Relaxed structures: TaW2MoP4

The amount of Nb in TaW2MoP4 was varied, by putting it in place of one W atom (site 2 of 2) in cells of 32 and 16 atoms. In each cell the atoms and the lattice relaxed.

TaW2MoP4 (Pmm2), relaxed in r2SCAN (GPAW):
{"group": "Pmm2", "cell": {"a": 3.254, "b": 6.441, "c": 5.652}, "sites": [["Mo", "1c", 0.5, 0, 0.5032], ["P", "2g", 0, 0.2492, 0.6635], ["P", "2h", 0.5, 0.2445, 0.1696], ["Ta", "1b", 0, 0.5, 0.9985], ["W", "1a", 0, 0, 0.997], ["W", "1d", 0.5, 0.5, 0.5018]]}

Nb substituting for W (site 2 of 2) in TaW2MoP4 (Pmm2), 12.5% Nb, relaxed in PBE (Quantum ESPRESSO):
{"group": "Fmm2", "cell": {"a": 12.979, "b": 13.06, "c": 11.307}, "sites": [["Mo", "8b", 0.25, 0.25, 0.3734], ["Mo", "8d", 0.2496, 0, 0.8734], ["Nb", "4a", 0, 0, 0.3742], ["P", "8d", 0.1279, 0, 0.0408], ["P", "8d", 0.1292, 0, 0.5415], ["P", "16e", 0.126, 0.1248, 0.7937], ["P", "16e", 0.1262, 0.1259, 0.2927], ["P", "16e", 0.1275, 0.2494, 0.5397], ["Ta", "8c", 0, 0.1251, 0.6265], ["Ta", "8c", 0, 0.1258, 0.1249], ["W", "4a", 0, 0, 0.8742], ["W", "8c", 0, 0.2488, 0.8737], ["W", "16e", 0.2498, 0.126, 0.1264]]}

Nb substituting for W (site 2 of 2) in TaW2MoP4 (Pmm2), 25% Nb, relaxed in PBE (Quantum ESPRESSO):
{"group": "Fmm2", "cell": {"a": 6.543, "b": 13.0, "c": 11.328}, "sites": [["Mo", "8c", 0, 0.2499, 0.7514], ["Nb", "4a", 0, 0, 0.7508], ["P", "8c", 0, 0.1273, 0.0849], ["P", "8c", 0, 0.129, 0.5837], ["P", "16e", 0.2484, 0.1266, 0.3321], ["Ta", "8d", 0.2497, 0, 0.9994], ["W", "4a", 0, 0, 0.2512], ["W", "8b", 0.25, 0.25, 0.4987]]}

Nb substituting for W (site 2 of 2) in TaW2MoP4 (Pmm2), 25% Nb, relaxed in r2SCAN (GPAW):
{"group": "Fmm2", "cell": {"a": 6.539, "b": 12.947, "c": 11.326}, "sites": [["Mo", "8c", 0, 0.2498, 0.7514], ["Nb", "4a", 0, 0, 0.7508], ["P", "8c", 0, 0.1274, 0.0848], ["P", "8c", 0, 0.1293, 0.5835], ["P", "16e", 0.248, 0.1265, 0.3323], ["Ta", "8d", 0.2494, 0, 0.9994], ["W", "4a", 0, 0, 0.251], ["W", "8b", 0.25, 0.25, 0.4987]]}
